Relaxed structures: InGa2Al3N6

In InGa2Al3N6, one N atom in 18 (next to 1 Al, 1 Ga and 2 In) was replaced by C or O. All runs used one cell of 36 atoms, in which the atoms and the lattice relaxed.

C substituting for N (next to 1 Al, 1 Ga and 2 In) in InGa2Al3N6 (Cm), 1 in 18, spin-polarized, relaxed in r2SCAN (VASP):
36
Lattice="-5.939 -4.7623 -0.0193 -5.939 4.7623 -0.0193 1.9861 0 -7.3688" pbc="T T T"
N -0.107 -1.587 -7.364
N -6.081 0.007 -7.345
N -0.142 1.581 -7.326
N -3.024 -3.177 -6.852
N -3.024 0.003 -6.852
N -2.986 3.175 -6.817
Al -3.155 -1.587 -5.818
Al -9.015 0.018 -5.804
Al -3.076 1.57 -5.784
Ga -5.754 -3.195 -5.396
Ga -5.754 0.02 -5.396
Ga -5.706 3.175 -5.414
N -4.787 -1.587 -4.778
N 1.232 0.011 -4.757
N -4.707 1.576 -4.776
C -1.584 -1.587 -4.699
N -7.545 0.047 -4.65
N -1.606 1.541 -4.631
In -7.709 -1.587 -3.313
In -1.776 -0.037 -3.221
In -7.715 1.625 -3.24
Al -4.56 -1.587 -2.852
Al -10.482 0.001 -2.87
Al -4.543 1.586 -2.851
N -3.687 -3.173 -2.294
N -3.687 -0.002 -2.294
N -3.664 3.175 -2.31
N -6.169 -1.587 -1.847
N -0.194 0.003 -1.81
N -6.133 1.585 -1.829
Al -6.336 -3.178 -0.823
Al -6.336 0.003 -0.823
Al -6.302 3.175 -0.811
Ga -9.152 -1.587 -0.407
Ga -3.224 -0.014 -0.378
Ga -9.163 1.601 -0.398

C substituting for N (next to 1 Al, 1 Ga and 2 In) in InGa2Al3N6 (Cm), 1 in 18, spin-polarized, relaxed in PBEsol (VASP):
36
Lattice="-5.9347 -4.7639 -0.0144 -5.9347 4.7639 -0.0144 1.9907 0 -7.3696" pbc="T T T"
N -0.108 -1.588 -7.354
N -6.076 0.007 -7.335
N -0.141 1.581 -7.321
N -3.008 -3.178 -6.852
N -3.008 0.002 -6.852
N -2.971 3.176 -6.819
Al -3.141 -1.588 -5.81
Al -9.003 0.016 -5.799
Al -3.068 1.572 -5.785
Ga -5.743 -3.195 -5.392
Ga -5.743 0.019 -5.392
Ga -5.706 3.176 -5.402
N -4.783 -1.588 -4.778
N 1.232 0.012 -4.764
N -4.703 1.576 -4.778
C -1.575 -1.588 -4.682
N -7.528 0.039 -4.641
N -1.593 1.549 -4.627
In -7.705 -1.588 -3.301
In -1.777 -0.037 -3.226
In -7.711 1.625 -3.24
Al -4.552 -1.588 -2.851
Al -10.474 0.001 -2.864
Al -4.54 1.587 -2.849
N -3.678 -3.176 -2.285
N -3.678 0 -2.285
N -3.657 3.176 -2.302
N -6.165 -1.588 -1.845
N -0.199 0.003 -1.813
N -6.133 1.585 -1.828
Al -6.334 -3.179 -0.819
Al -6.334 0.003 -0.819
Al -6.303 3.176 -0.808
Ga -9.142 -1.588 -0.399
Ga -3.218 -0.015 -0.373
Ga -9.153 1.603 -0.388

O substituting for N (next to 1 Al, 1 Ga and 2 In) in InGa2Al3N6 (Cm), 1 in 18, relaxed in r2SCAN (VASP):
36
Lattice="-5.9074 -4.7744 -0.0107 -5.9074 4.7744 -0.0107 1.9861 0 -7.3736" pbc="T T T"
N -0.114 -1.591 -7.36
N -6.039 0.002 -7.323
N -0.131 1.59 -7.312
N -2.992 -3.186 -6.826
N -2.992 0.003 -6.826
N -2.982 3.183 -6.799
Al -3.101 -1.591 -5.837
Al -8.954 0.015 -5.774
Al -3.047 1.577 -5.763
Ga -5.609 3.183 -5.473
Ga -5.724 -3.193 -5.372
Ga -5.724 0.01 -5.372
O -1.555 -1.591 -4.906
N -4.701 -1.591 -4.76
N 1.199 -0.006 -4.752
N -4.708 1.597 -4.763
N -7.503 0.062 -4.605
N -1.596 1.529 -4.594
In -7.663 -1.591 -3.295
In -7.67 1.699 -3.257
In -1.762 -0.107 -3.247
Al -4.521 -1.591 -2.823
Al -10.427 -0.006 -2.844
Al -4.519 1.597 -2.833
N -3.682 -3.196 -2.285
N -3.682 0.013 -2.285
N -3.647 3.183 -2.296
N -6.13 -1.591 -1.82
N -0.186 0.01 -1.801
N -6.093 1.581 -1.812
Al -6.299 -3.185 -0.809
Al -6.299 0.002 -0.809
Al -6.279 3.183 -0.825
Ga -9.11 -1.591 -0.388
Ga -3.207 0.003 -0.384
Ga -9.114 1.588 -0.395

O substituting for N (next to 1 Al, 1 Ga and 2 In) in InGa2Al3N6 (Cm), 1 in 18, relaxed in PBEsol (VASP):
36
Lattice="-5.9055 -4.7798 -0.0047 -5.9055 4.7798 -0.0047 1.993 0 -7.3712" pbc="T T T"
N -0.115 -1.593 -7.347
N -6.034 0.002 -7.31
N -0.129 1.591 -7.305
N -2.975 -3.188 -6.821
N -2.975 0.001 -6.821
N -2.968 3.187 -6.799
Al -3.092 -1.593 -5.823
Al -8.943 0.014 -5.765
Al -3.037 1.579 -5.76
Ga -5.598 3.187 -5.458
Ga -5.715 -3.196 -5.364
Ga -5.715 0.01 -5.364
O -1.543 -1.593 -4.868
N -4.702 -1.593 -4.758
N 1.203 -0.004 -4.757
N -4.702 1.597 -4.762
N -7.488 0.057 -4.594
N -1.582 1.536 -4.589
In -7.662 -1.593 -3.287
In -1.767 -0.092 -3.245
In -7.673 1.685 -3.25
Al -4.518 -1.593 -2.822
Al -10.422 -0.007 -2.835
Al -4.516 1.6 -2.831
N -3.675 -3.199 -2.275
N -3.675 0.012 -2.275
N -3.64 3.187 -2.287
N -6.131 -1.593 -1.818
N -0.194 0.008 -1.808
N -6.099 1.585 -1.812
Al -6.298 -3.187 -0.804
Al -6.298 0.001 -0.804
Al -6.282 3.187 -0.82
Ga -9.104 -1.593 -0.377
Ga -3.202 0.003 -0.378
Ga -9.108 1.59 -0.382
